Relaxed structures: SrZrN2

One point defect at a time was put into SrZrN2: Sr vacancy; Zr-on-Sr antisite. The perfect cell has 52 atoms. Its lattice was held, and the atoms relaxed.

A neutral Sr vacancy in SrZrN2 (R-3m), 52-atom cell, relaxed in r2SCAN (VASP):
{"group": "R-3", "cell": {"a": 12.174, "c": 17.767}, "sites": [["N", "6c", 0, 0, 0.2336], ["N", "18f", 0.0212, 0.433, 0.4321], ["N", "18f", 0.0245, 0.4322, 0.9015], ["N", "18f", 0.0526, 0.8685, 0.107], ["N", "18f", 0.0529, 0.8734, 0.5672], ["Sr", "18f", 0.039, 0.4475, 0.6664], ["Sr", "18f", 0.0529, 0.8721, 0.3337], ["Zr", "3b", 0, 0, 0.5], ["Zr", "18f", 0.0257, 0.4328, 0.1664], ["Zr", "18f", 0.0496, 0.8727, 0.8336]]}

A neutral Sr vacancy in SrZrN2 (R-3m), 52-atom cell, relaxed in PBEsol (Quantum ESPRESSO):
{"group": "R-3", "cell": {"a": 12.067, "c": 17.611}, "sites": [["N", "6c", 0, 0, 0.2337], ["N", "18f", 0.0215, 0.5879, 0.4319], ["N", "18f", 0.0245, 0.5917, 0.9018], ["N", "18f", 0.0529, 0.1844, 0.1065], ["N", "18f", 0.0529, 0.1794, 0.5675], ["Sr", "18f", 0.0388, 0.5918, 0.6664], ["Sr", "18f", 0.0527, 0.1806, 0.3338], ["Zr", "3b", 0, 0, 0.5], ["Zr", "18f", 0.0256, 0.5918, 0.1662], ["Zr", "18f", 0.05, 0.1773, 0.8335]]}

A neutral Zr-on-Sr antisite in SrZrN2 (R-3m), 52-atom cell, relaxed in r2SCAN (VASP):
{"group": "R-3", "cell": {"a": 12.174, "c": 17.767}, "sites": [["N", "6c", 0, 0, 0.2301], ["N", "18f", 0.0268, 0.4382, 0.8973], ["N", "18f", 0.029, 0.4358, 0.4354], ["N", "18f", 0.0463, 0.8843, 0.0862], ["N", "18f", 0.0498, 0.8707, 0.5666], ["Sr", "18f", 0.0236, 0.4355, 0.6652], ["Sr", "18f", 0.0512, 0.8721, 0.3305], ["Zr", "3a", 0, 0, 0], ["Zr", "3b", 0, 0, 0.5], ["Zr", "18f", 0.0334, 0.4338, 0.1645], ["Zr", "18f", 0.0499, 0.8722, 0.8372]]}

A neutral Zr-on-Sr antisite in SrZrN2 (R-3m), 52-atom cell, relaxed in PBEsol (Quantum ESPRESSO):
{"group": "R-3", "cell": {"a": 12.067, "c": 17.611}, "sites": [["N", "6c", 0, 0, 0.2305], ["N", "18f", 0.0269, 0.5888, 0.8977], ["N", "18f", 0.0294, 0.593, 0.4351], ["N", "18f", 0.0466, 0.163, 0.0863], ["N", "18f", 0.0498, 0.1792, 0.5668], ["Sr", "18f", 0.0236, 0.5886, 0.6655], ["Sr", "18f", 0.0512, 0.179, 0.3307], ["Zr", "3a", 0, 0, 0], ["Zr", "3b", 0, 0, 0.5], ["Zr", "18f", 0.0323, 0.5977, 0.165], ["Zr", "18f", 0.0503, 0.1781, 0.8368]]}
